Relaxed structures: SiO2

Biaxial strain was applied to SiO2 in the (100) plane. Positive strain is tensile. The atoms and the rest of the lattice relaxed, so that the only stress is the imposed one.

SiO2 (Pccn), relaxed in r2SCAN (VASP):
{"group": "Pccn", "cell": {"a": 4.714, "b": 8.065, "c": 8.588}, "sites": [["O", "4a", 0, 0, 0], ["O", "4c", 0.25, 0.25, 0.1399], ["O", "8e", 0.0957, 0.5562, 0.2035], ["Si", "8e", 0.14, 0.063, 0.1593]]}

SiO2 (Pccn), relaxed in PBEsol (GPAW):
{"group": "Pccn", "cell": {"a": 4.748, "b": 8.14, "c": 8.668}, "sites": [["O", "4a", 0, 0, 0], ["O", "4c", 0.25, 0.25, 0.1397], ["O", "8e", 0.0961, 0.5577, 0.2025], ["Si", "8e", 0.1396, 0.0629, 0.1597]]}

SiO2 (Pccn), relaxed in optB88-vdW (SIESTA):
{"group": "Pccn", "cell": {"a": 4.706, "b": 8.217, "c": 8.554}, "sites": [["O", "4a", 0, 0, 0], ["O", "4c", 0.25, 0.25, 0.1335], ["O", "8e", 0.0765, 0.5568, 0.194], ["Si", "8e", 0.1501, 0.0628, 0.1594]]}

SiO2 (Pccn), +1% biaxial strain in the (100) plane, relaxed in r2SCAN (VASP):
{"group": "Pccn", "cell": {"a": 4.67, "b": 8.146, "c": 8.674}, "sites": [["O", "4a", 0, 0, 0], ["O", "4c", 0.25, 0.25, 0.1395], ["O", "8e", 0.0962, 0.5554, 0.2045], ["Si", "8e", 0.1396, 0.0638, 0.1584]]}

SiO2 (Pccn), +1% biaxial strain in the (100) plane, relaxed in PBEsol (GPAW):
{"group": "Pccn", "cell": {"a": 4.702, "b": 8.221, "c": 8.755}, "sites": [["O", "4a", 0, 0, 0], ["O", "4c", 0.25, 0.25, 0.1394], ["O", "8e", 0.0965, 0.5568, 0.2036], ["Si", "8e", 0.1393, 0.0637, 0.1588]]}

SiO2 (Pccn), +1% biaxial strain in the (100) plane, relaxed in optB88-vdW (SIESTA):
{"group": "Pccn", "cell": {"a": 4.662, "b": 8.302, "c": 8.638}, "sites": [["O", "4a", 0, 0, 0], ["O", "4c", 0.25, 0.25, 0.1338], ["O", "8e", 0.0773, 0.5561, 0.1952], ["Si", "8e", 0.1495, 0.0637, 0.1586]]}

SiO2 (Pccn), +2% biaxial strain in the (100) plane, relaxed in r2SCAN (VASP):
{"group": "Pccn", "cell": {"a": 4.628, "b": 8.226, "c": 8.76}, "sites": [["O", "4a", 0, 0, 0], ["O", "4c", 0.25, 0.25, 0.1396], ["O", "8e", 0.0972, 0.5547, 0.2056], ["Si", "8e", 0.1389, 0.0645, 0.1576]]}

SiO2 (Pccn), +2% biaxial strain in the (100) plane, relaxed in PBEsol (GPAW):
{"group": "Pccn", "cell": {"a": 4.657, "b": 8.303, "c": 8.841}, "sites": [["O", "4a", 0, 0, 0], ["O", "4c", 0.25, 0.25, 0.1392], ["O", "8e", 0.0971, 0.5561, 0.2046], ["Si", "8e", 0.1388, 0.0644, 0.158]]}

SiO2 (Pccn), +2% biaxial strain in the (100) plane, relaxed in optB88-vdW (SIESTA):
{"group": "Pccn", "cell": {"a": 4.617, "b": 8.384, "c": 8.723}, "sites": [["O", "4a", 0, 0, 0], ["O", "4c", 0.25, 0.25, 0.1341], ["O", "8e", 0.0787, 0.5558, 0.1966], ["Si", "8e", 0.1486, 0.0645, 0.1578]]}

SiO2 (Pccn), +3% biaxial strain in the (100) plane, relaxed in r2SCAN (VASP):
{"group": "Pccn", "cell": {"a": 4.587, "b": 8.307, "c": 8.846}, "sites": [["O", "4a", 0, 0, 0], ["O", "4c", 0.25, 0.25, 0.1394], ["O", "8e", 0.0981, 0.5541, 0.2066], ["Si", "8e", 0.1384, 0.0652, 0.1569]]}

SiO2 (Pccn), +3% biaxial strain in the (100) plane, relaxed in PBEsol (GPAW):
{"group": "Pccn", "cell": {"a": 4.613, "b": 8.384, "c": 8.928}, "sites": [["O", "4a", 0, 0, 0], ["O", "4c", 0.25, 0.25, 0.1391], ["O", "8e", 0.0979, 0.5555, 0.2056], ["Si", "8e", 0.1383, 0.0651, 0.1572]]}

SiO2 (Pccn), +3% biaxial strain in the (100) plane, relaxed in optB88-vdW (SIESTA):
{"group": "Pccn", "cell": {"a": 4.574, "b": 8.466, "c": 8.809}, "sites": [["O", "4a", 0, 0, 0], ["O", "4c", 0.25, 0.25, 0.1345], ["O", "8e", 0.0805, 0.5557, 0.1979], ["Si", "8e", 0.1476, 0.0652, 0.1571]]}

SiO2 (Pccn), +3% biaxial strain in the (100) plane, other dimensions held, relaxed in r2SCAN (VASP):
{"group": "Pccn", "cell": {"a": 4.714, "b": 8.307, "c": 8.846}, "sites": [["O", "4a", 0, 0, 0], ["O", "4c", 0.25, 0.25, 0.1425], ["O", "8e", 0.1044, 0.552, 0.2097], ["Si", "8e", 0.1355, 0.0649, 0.1581]]}

SiO2 (Pccn), +3% biaxial strain in the (100) plane, other dimensions held, relaxed in PBEsol (GPAW):
{"group": "Pccn", "cell": {"a": 4.748, "b": 8.384, "c": 8.928}, "sites": [["O", "4a", 0, 0, 0], ["O", "4c", 0.25, 0.25, 0.1424], ["O", "8e", 0.1049, 0.5533, 0.2089], ["Si", "8e", 0.1351, 0.0649, 0.1583]]}

SiO2 (Pccn), +3% biaxial strain in the (100) plane, other dimensions held, relaxed in optB88-vdW (SIESTA):
{"group": "Pccn", "cell": {"a": 4.706, "b": 8.466, "c": 8.809}, "sites": [["O", "4a", 0, 0, 0], ["O", "4c", 0.25, 0.25, 0.1387], ["O", "8e", 0.089, 0.5541, 0.2009], ["Si", "8e", 0.1436, 0.065, 0.1584]]}
